Relaxed structures: TiCo6Ge6

In TiCo6Ge6, every Co atom was replaced by Ni, Ru, Pd or Pt. Each began in the structure of TiCo6Ge6, and the atoms and the lattice relaxed within its symmetry.

TiCo6Ge6 (P6/mmm), relaxed in r2SCAN:
{"group": "P6/mmm", "cell": {"a": 4.988, "c": 7.604}, "sites": [["Co", "6i", 0, 0.5, 0.2494], ["Ge", "2c", "1/3", "2/3", 0], ["Ge", "2d", "1/3", "2/3", 0.5], ["Ge", "2e", 0, 0, 0.3331], ["Ti", "1a", 0, 0, 0]]}

TiRu6Ge6 (P6/mmm), spin-polarized, unstable to distortion according to a learned potential, relaxed in PBEsol:
{"group": "P6/mmm", "cell": {"a": 5.374, "c": 7.788}, "sites": [["Ge", "2c", "1/3", "2/3", 0], ["Ge", "2d", "1/3", "2/3", 0.5], ["Ge", "2e", 0, 0, 0.337], ["Ru", "6i", 0, 0.5, 0.2481], ["Ti", "1a", 0, 0, 0]]}

TiPd6Ge6 (P6/mmm), spin-polarized, unstable to distortion according to a learned potential, relaxed in PBEsol:
{"group": "P6/mmm", "cell": {"a": 5.474, "c": 7.921}, "sites": [["Ge", "2c", "1/3", "2/3", 0], ["Ge", "2d", "1/3", "2/3", 0.5], ["Ge", "2e", 0, 0, 0.336], ["Pd", "6i", 0, 0.5, 0.2491], ["Ti", "1a", 0, 0, 0]]}

TiPt6Ge6 (P6/mmm), spin-polarized, unstable to distortion according to a learned potential, relaxed in PBEsol:
{"group": "P6/mmm", "cell": {"a": 5.569, "c": 7.93}, "sites": [["Ge", "2c", "1/3", "2/3", 0], ["Ge", "2d", "1/3", "2/3", 0.5], ["Ge", "2e", 0, 0, 0.335], ["Pt", "6i", 0, 0.5, 0.2485], ["Ti", "1a", 0, 0, 0]]}

TiRu6Ge6 (P6/mmm), held on the lattice of TiCo6Ge6, spin-polarized, relaxed in r2SCAN:
{"group": "P6/mmm", "cell": {"a": 4.988, "c": 7.604}, "sites": [["Ge", "2c", "1/3", "2/3", 0], ["Ge", "2d", "1/3", "2/3", 0.5], ["Ge", "2e", 0, 0, 0.3413], ["Ru", "6i", 0, 0.5, 0.248], ["Ti", "1a", 0, 0, 0]]}

TiRu6Ge6 (P6/mmm), held on the lattice of TiCo6Ge6, spin-polarized, relaxed in PBEsol:
{"group": "P6/mmm", "cell": {"a": 4.956, "c": 7.622}, "sites": [["Ge", "2c", "1/3", "2/3", 0], ["Ge", "2d", "1/3", "2/3", 0.5], ["Ge", "2e", 0, 0, 0.3417], ["Ru", "6i", 0, 0.5, 0.248], ["Ti", "1a", 0, 0, 0]]}
